Relaxed structures: Ta2NbWC2

Films of Ta2NbWC2 with (11-20) faces were cut to different thicknesses. Each has the bulk's composition, and bare surfaces. The in-plane lattice was held at the bulk's, and all atoms relaxed.

Ta2NbWC2 (P3m1), relaxed in PBEsol:
{"group": "P3m1", "cell": {"a": 3.086, "c": 9.678}, "sites": [["C", "1b", "1/3", "2/3", 0.0053], ["C", "1b", "1/3", "2/3", 0.4982], ["Nb", "1a", 0, 0, 0.3691], ["Ta", "1a", 0, 0, 0.8775], ["Ta", "1c", "2/3", "1/3", 0.6253], ["W", "1c", "2/3", "1/3", 0.1246]]}

The (11-20) surface of Ta2NbWC2 (P3m1), 4.6 Å film, relaxed in r2SCAN:
18
Lattice="9.7241 0 0 0 5.3732 0 0 0 16.0866" pbc="T T F"
C 9.679 2.649 6.511
C 4.849 2.745 6.534
Ta 3.699 1 6.609
Ta 1.149 4.328 6.563
Nb 6.041 4.457 6.574
W 8.547 0.985 6.807
C 4.88 0.01 8.043
Ta 1.349 1.722 8.043
Nb 6.141 1.841 8.043
W 8.462 3.556 8.043
Ta 3.554 3.65 8.043
C 0.066 5.253 8.043
W 8.547 0.985 9.279
Ta 3.699 1 9.478
Ta 1.149 4.328 9.524
Nb 6.041 4.457 9.513
C 9.679 2.649 9.576
C 4.849 2.745 9.553

The (11-20) surface of Ta2NbWC2 (P3m1), 4.6 Å film, relaxed in PBEsol:
18
Lattice="9.6784 0 0 0 5.3459 0 0 0 16.0866" pbc="T T F"
C 9.622 2.641 6.511
C 4.842 2.722 6.54
Ta 3.661 0.999 6.633
Ta 1.155 4.315 6.59
Nb 6.036 4.423 6.599
W 8.504 0.979 6.791
C 4.862 0.01 8.043
Ta 1.322 1.723 8.043
Nb 6.119 1.818 8.043
W 8.41 3.538 8.043
Ta 3.554 3.627 8.043
C 0.039 5.24 8.043
W 8.504 0.979 9.295
Ta 3.661 0.999 9.453
C 4.842 2.722 9.546
Ta 1.155 4.315 9.497
Nb 6.036 4.423 9.488
C 9.622 2.641 9.576

The (11-20) surface of Ta2NbWC2 (P3m1), 6.2 Å film, relaxed in r2SCAN:
24
Lattice="9.7241 0 0 0 5.3732 0 0 0 17.6298" pbc="T T F"
C 9.647 2.648 6.475
C 4.876 2.699 6.537
Ta 3.657 1.008 6.559
Ta 1.196 4.342 6.622
Nb 6.137 4.386 6.556
W 8.451 1.036 6.828
C 4.86 0.022 7.982
Ta 1.266 1.729 7.962
Nb 6.125 1.785 8.031
Ta 3.618 3.63 7.99
W 8.503 3.625 8.002
C 0.009 5.33 8.062
Ta 3.618 0.943 9.64
W 8.503 0.938 9.628
C 0.009 2.643 9.568
C 4.86 2.709 9.647
Nb 6.125 4.471 9.598
Ta 1.266 4.415 9.668
W 8.451 3.722 10.802
Ta 1.196 1.655 11.008
C 4.876 0.012 11.093
Nb 6.137 1.699 11.074
Ta 3.657 3.695 11.071
C 9.647 5.335 11.155

The (11-20) surface of Ta2NbWC2 (P3m1), 6.2 Å film, relaxed in PBEsol:
24
Lattice="9.6784 0 0 0 5.3459 0 0 0 17.6298" pbc="T T F"
C 9.605 2.633 6.491
C 4.857 2.689 6.546
Ta 3.651 0.993 6.571
Ta 1.164 4.345 6.62
Nb 6.095 4.375 6.569
W 8.434 1.005 6.81
C 4.847 0.02 8.007
Ta 1.26 1.727 7.975
Nb 6.099 1.777 8.036
Ta 3.605 3.609 8.002
W 8.457 3.594 8.006
C 9.676 5.307 8.088
C 9.676 2.634 9.542
Ta 3.605 0.936 9.628
W 8.457 0.921 9.624
C 4.847 2.692 9.623
Nb 6.099 4.45 9.594
Ta 1.26 4.4 9.655
W 8.434 3.678 10.819
Ta 1.164 1.672 11.01
C 4.857 0.016 11.083
Nb 6.095 1.703 11.06
Ta 3.651 3.666 11.059
C 9.605 5.306 11.139

The (11-20) surface of Ta2NbWC2 (P3m1), 7.7 Å film, relaxed in r2SCAN:
30
Lattice="9.7241 0 0 0 5.3732 0 0 0 19.1731" pbc="T T F"
C 4.88 2.688 6.525
C 9.639 2.656 6.504
Ta 3.669 0.969 6.577
Ta 1.109 4.404 6.575
Nb 6.132 4.403 6.567
W 8.481 1.004 6.764
C 4.878 0.001 7.994
Ta 1.288 1.754 7.977
Nb 6.166 1.778 8
Ta 3.602 3.619 7.969
W 8.478 3.603 8.026
C 9.711 5.357 8.058
Ta 3.679 0.916 9.587
W 8.562 0.907 9.587
C 4.854 2.709 9.587
C 9.715 2.671 9.587
Ta 1.205 4.444 9.587
Nb 6.093 4.478 9.587
W 8.478 3.603 11.147
C 9.711 5.357 11.115
C 4.878 0.001 11.179
Ta 1.288 1.754 11.196
Nb 6.166 1.778 11.173
Ta 3.602 3.619 11.204
W 8.481 1.004 12.41
Ta 3.669 0.969 12.596
C 4.88 2.688 12.648
Ta 1.109 4.404 12.598
Nb 6.132 4.403 12.606
C 9.639 2.656 12.669

The (11-20) surface of Ta2NbWC2 (P3m1), 7.7 Å film, relaxed in PBEsol:
30
Lattice="9.6784 0 0 0 5.3459 0 0 0 19.1731" pbc="T T F"
C 9.592 2.645 6.518
C 4.859 2.677 6.541
Ta 3.652 0.966 6.593
Ta 1.11 4.383 6.589
Nb 6.099 4.377 6.591
W 8.447 0.993 6.772
C 4.859 0.002 8.005
Ta 1.272 1.747 7.991
Nb 6.131 1.771 8.014
Ta 3.589 3.603 7.985
W 8.441 3.578 8.044
C 9.661 5.325 8.066
Ta 3.665 0.91 9.587
W 8.517 0.899 9.587
C 4.836 2.698 9.587
C 9.67 2.656 9.587
Ta 1.2 4.426 9.587
Nb 6.063 4.461 9.587
W 8.441 3.578 11.13
C 9.661 5.325 11.108
C 4.859 0.002 11.168
Ta 1.272 1.747 11.183
Nb 6.131 1.771 11.159
Ta 3.589 3.603 11.188
W 8.447 0.993 12.401
Ta 3.652 0.966 12.58
C 4.859 2.677 12.632
Ta 1.11 4.383 12.584
Nb 6.099 4.377 12.582
C 9.592 2.645 12.656

The (11-20) surface of Ta2NbWC2 (P3m1), 9.3 Å film, relaxed in r2SCAN:
36
Lattice="9.7241 0 0 0 5.3732 0 0 0 20.7164" pbc="T T F"
C 4.871 2.685 6.521
C 9.635 2.654 6.492
Ta 3.665 0.967 6.565
Ta 1.129 4.397 6.597
Nb 6.14 4.401 6.561
W 8.467 1.008 6.784
C 4.875 0 7.998
Ta 1.273 1.753 7.968
Nb 6.156 1.778 7.998
Ta 3.606 3.614 7.964
W 8.481 3.611 8.004
C 9.7 5.358 8.082
Ta 3.657 0.909 9.579
W 8.538 0.916 9.607
C 4.868 2.701 9.568
C 9.707 2.676 9.562
Ta 1.213 4.456 9.594
Nb 6.124 4.477 9.567
C 4.868 0.014 11.149
Ta 1.213 1.769 11.122
Nb 6.124 1.79 11.149
Ta 3.657 3.595 11.138
W 8.538 3.602 11.109
C 9.707 5.363 11.154
C 9.7 2.672 12.635
W 8.481 0.925 12.713
C 4.875 2.686 12.719
Ta 1.273 4.439 12.749
Nb 6.156 4.464 12.718
Ta 3.606 0.927 12.752
W 8.467 3.695 13.932
Ta 1.129 1.711 14.119
Nb 6.14 1.714 14.155
Ta 3.665 3.653 14.151
C 9.635 5.34 14.224
C 4.871 5.372 14.195

The (11-20) surface of Ta2NbWC2 (P3m1), 9.3 Å film, relaxed in PBEsol:
36
Lattice="9.6784 0 0 0 5.3459 0 0 0 20.7164" pbc="T T F"
C 9.586 2.642 6.507
C 4.853 2.674 6.539
Ta 3.65 0.964 6.588
Ta 1.121 4.378 6.613
Nb 6.105 4.376 6.588
W 8.434 0.995 6.792
C 4.858 0 8.014
Ta 1.258 1.748 7.986
Nb 6.124 1.77 8.019
Ta 3.593 3.595 7.986
W 8.442 3.586 8.025
C 9.65 5.33 8.095
Ta 3.645 0.903 9.579
W 8.498 0.906 9.614
C 4.85 2.688 9.568
C 9.66 2.662 9.562
Ta 1.206 4.436 9.597
Nb 6.092 4.459 9.573
C 4.85 0.015 11.148
Ta 1.206 1.763 11.12
Nb 6.092 1.786 11.144
Ta 3.645 3.576 11.138
W 8.498 3.578 11.103
C 9.66 5.335 11.155
C 9.65 2.657 12.621
Ta 3.593 0.922 12.73
W 8.442 0.913 12.691
C 4.858 2.673 12.703
Ta 1.258 4.421 12.73
Nb 6.124 4.443 12.698
W 8.434 3.668 13.924
Ta 1.121 1.706 14.103
Nb 6.105 1.703 14.128
Ta 3.65 3.637 14.129
C 4.853 0.001 14.178
C 9.586 5.315 14.21
